Relaxed structures: Fe2ZnAl

In Fe2ZnAl, one Zn atom in 9 was replaced by Ag or Cd. All runs used one cell of 36 atoms, in which the atoms and the lattice relaxed.

Ag substituting for Zn in Fe2ZnAl (I-4m2), 1 in 9, spin-polarized, relaxed in r2SCAN:
{"group": "I-4m2", "cell": {"a": 11.021, "c": 7.613}, "sites": [["Ag", "2b", 0, 0, 0.5], ["Al", "2c", 0, 0.5, 0.25], ["Al", "8h", 0.1665, 0.3335, 0.75], ["Al", "8i", 0, 0.1667, 0.2508], ["Fe", "2a", 0, 0, 0], ["Fe", "2d", 0, 0.5, 0.75], ["Fe", "8g", 0.1716, 0.1716, 0.5], ["Fe", "8h", 0.1665, 0.3335, 0.25], ["Fe", "8i", 0, 0.1701, 0.7522], ["Fe", "8i", 0, 0.3331, 0.0005], ["Zn", "8g", 0.1652, 0.1652, 0], ["Zn", "8i", 0, 0.3334, 0.5]]}

Ag substituting for Zn in Fe2ZnAl (I-4m2), 1 in 9, spin-polarized, relaxed in PBEsol:
{"group": "I-4m2", "cell": {"a": 10.948, "c": 7.361}, "sites": [["Ag", "2b", 0, 0, 0.5], ["Al", "2c", 0, 0.5, 0.25], ["Al", "8h", 0.1659, 0.3341, 0.75], ["Al", "8i", 0, 0.1665, 0.2508], ["Fe", "2a", 0, 0, 0], ["Fe", "2d", 0, 0.5, 0.75], ["Fe", "8g", 0.1713, 0.1713, 0.5], ["Fe", "8h", 0.1675, 0.3325, 0.25], ["Fe", "8i", 0, 0.1713, 0.7529], ["Fe", "8i", 0, 0.3331, 0.0018], ["Zn", "8g", 0.1655, 0.1655, 0], ["Zn", "8i", 0, 0.3334, 0.4989]]}

Ag substituting for Zn in Fe2ZnAl (I-4m2), 1 in 9, spin-polarized, relaxed in r2SCAN+rVV10:
{"group": "I-4m2", "cell": {"a": 10.979, "c": 7.599}, "sites": [["Ag", "2b", 0, 0, 0.5], ["Al", "2c", 0, 0.5, 0.25], ["Al", "8h", 0.1664, 0.3336, 0.75], ["Al", "8i", 0, 0.1667, 0.2508], ["Fe", "2a", 0, 0, 0], ["Fe", "2d", 0, 0.5, 0.75], ["Fe", "8g", 0.1716, 0.1716, 0.5], ["Fe", "8h", 0.1665, 0.3335, 0.25], ["Fe", "8i", 0, 0.1701, 0.7521], ["Fe", "8i", 0, 0.3331, 0.0006], ["Zn", "8g", 0.1652, 0.1652, 0], ["Zn", "8i", 0, 0.3333, 0.4999]]}

Cd substituting for Zn in Fe2ZnAl (I-4m2), 1 in 9, spin-polarized, relaxed in r2SCAN:
{"group": "I-4m2", "cell": {"a": 11.0, "c": 7.683}, "sites": [["Al", "2c", 0, 0.5, 0.25], ["Al", "8h", 0.1665, 0.3335, 0.75], ["Al", "8i", 0, 0.1695, 0.2447], ["Cd", "2b", 0, 0, 0.5], ["Fe", "2a", 0, 0, 0], ["Fe", "2d", 0, 0.5, 0.75], ["Fe", "8g", 0.171, 0.171, 0.5], ["Fe", "8h", 0.1665, 0.3335, 0.25], ["Fe", "8i", 0, 0.1696, 0.7551], ["Fe", "8i", 0, 0.3347, 0.9991], ["Zn", "8g", 0.1662, 0.1662, 0], ["Zn", "8i", 0, 0.3324, 0.5002]]}

Cd substituting for Zn in Fe2ZnAl (I-4m2), 1 in 9, spin-polarized, relaxed in PBEsol:
{"group": "I-4m2", "cell": {"a": 10.899, "c": 7.468}, "sites": [["Al", "2c", 0, 0.5, 0.25], ["Al", "8h", 0.1662, 0.3338, 0.75], ["Al", "8i", 0, 0.1696, 0.2449], ["Cd", "2b", 0, 0, 0.5], ["Fe", "2a", 0, 0, 0], ["Fe", "2d", 0, 0.5, 0.75], ["Fe", "8g", 0.1708, 0.1708, 0.5], ["Fe", "8h", 0.1671, 0.3329, 0.25], ["Fe", "8i", 0, 0.1703, 0.7561], ["Fe", "8i", 0, 0.3348, 0.9997], ["Zn", "8g", 0.1664, 0.1664, 0], ["Zn", "8i", 0, 0.3324, 0.4998]]}

Cd substituting for Zn in Fe2ZnAl (I-4m2), 1 in 9, spin-polarized, relaxed in r2SCAN+rVV10:
{"group": "I-4m2", "cell": {"a": 10.957, "c": 7.666}, "sites": [["Al", "2c", 0, 0.5, 0.25], ["Al", "8h", 0.1664, 0.3336, 0.75], ["Al", "8i", 0, 0.1694, 0.2448], ["Cd", "2b", 0, 0, 0.5], ["Fe", "2a", 0, 0, 0], ["Fe", "2d", 0, 0.5, 0.75], ["Fe", "8g", 0.171, 0.171, 0.5], ["Fe", "8h", 0.1665, 0.3335, 0.25], ["Fe", "8i", 0, 0.1696, 0.755], ["Fe", "8i", 0, 0.3347, 0.9992], ["Zn", "8g", 0.1662, 0.1662, 0], ["Zn", "8i", 0, 0.3324, 0.5002]]}
